Crystal record: BaRuO4 (I41/amd)

BaRuO4 was modelled from CaRuO4 (I41/amd) by replacing Ca by Ba.

Method
VASP relaxed the cell in HSE06, with PBE PAW potentials (O, Ru_pv, Ba_sv_GW), a 520 eV cutoff, Gaussian smearing of 0.02 eV, 25% exact exchange screened at 0.2 1/Å, and energies, forces and stresses corrected to twice the k-points along each axis by r2SCAN's change. A copy was also relaxed with r2SCAN (VASP).

Computing times, on virtual CPUs of a shared AMD EPYC server
Method | k-points | One run
HSE06 (VASP) | 2×2×2 | not given
r2SCAN (VASP) | 5×5×5 | not given
SCAN (VASP) | 5×5×5 | not given
OFR2 (VASP) | 5×5×5 | not given
r2SCANh (VASP) | 3×3×3 | not given
PBEsol+DMFT (w2dynamics) | 6×6×6 | 29 min on 8 CPUs
One run is the wall time to compute the 12-atom cell from scratch, at fixed geometry with those k-points, plus any analysis of its bands, orbitals and charges, which differs between methods. Semilocal runs correct the energies, forces and stresses of HSE06 (VASP) for a coarse k-mesh, and a single run's time leaves them out. DMFT's k-points and times are for primitive cells, which can have fewer atoms, and one run covers its bands and all the iterations of its loop.

Optical values are for the mean permittivity over polarisations, from direct transitions, broadened by 0.1 eV or more, and lack excitons, local fields and phonons. They have a k-mesh of their own (8×8×8), which can leave them a few per cent off. For HSE06 they come from its own bands, often on a coarser mesh. The onset of absorption is not the band gap. In tests on known crystals, it was typically 23% too low in PBEsol and 8% too low in r2SCAN, but 9% too high with the hybrid HSE06. Where d or f shells are partly filled, semilocal DFT can put their empty levels several eV too low, or make an insulator a metal, and the spectrum is then far off. The HSE06 k-mesh is coarse, which can put its gap about 0.1 eV off. Bulk BaRuO4 was computed with one antiparallel order, which can lower its symmetry. At its relaxed geometry under PBEsol, the parallel order ends about 25 meV per magnetic atom higher, and no other order was tried.

Structure
The crystal is tetragonal (I41/amd). Its primitive cell in POSCAR format:
BaRuO4
1.0
4.0046 -4.0046 3.5357
-4.0046 4.0046 3.5357
-4.0046 -4.0046 -3.5357
O Ba Ru
8 2 2
Direct
0.1734 0.3457 0.8277
0.5766 0.9043 0.6723
0.0957 0.7679 0.6723
0.6543 0.4821 0.8277
0.5179 0.3457 0.1723
0.2321 0.9043 0.3277
0.0957 0.4234 0.3277
0.6543 0.8266 0.1723
0.75 0.25 0.5
0 0 0
0.5 0.5 0
0.25 0.75 0.5

Properties
Property | HSE06 | r2SCAN
Band gap (eV) | 2.42 | 1.14
Formation energy (eV/atom) | −1.657 | −1.820
Volume per atom (Å³) | 18.90 | 18.86
Onset of strong absorption (10 per μm), in eV | 4.39 | 3.35

In HSE06 the gap is indirect; the conduction edge is mainly Ru d and O p. SCAN in the program VASP disagrees on the band gap, giving 0.00 eV. LDA in the program GPAW disagrees on the band gap, giving 0.42 eV. Dynamical mean-field theory (PBEsol+DMFT in w2dynamics; U = 4.8 eV and J = 0.62 eV on Ru d; a static U of 8 eV on O p) describes the paramagnet at 600 K. Such results depend on U and J, and a gap is typically 0.6 eV off. The paramagnet is an insulator, whose states are 45% Ru d just below the gap and 57% just above. It has a gap of about 0.4 eV and unscreened d moments of up to 1.3 μB.

Stability
At 0 K, the machine-learned potential SevenNet-l3i5 finds no imaginary vibration at the zone centre.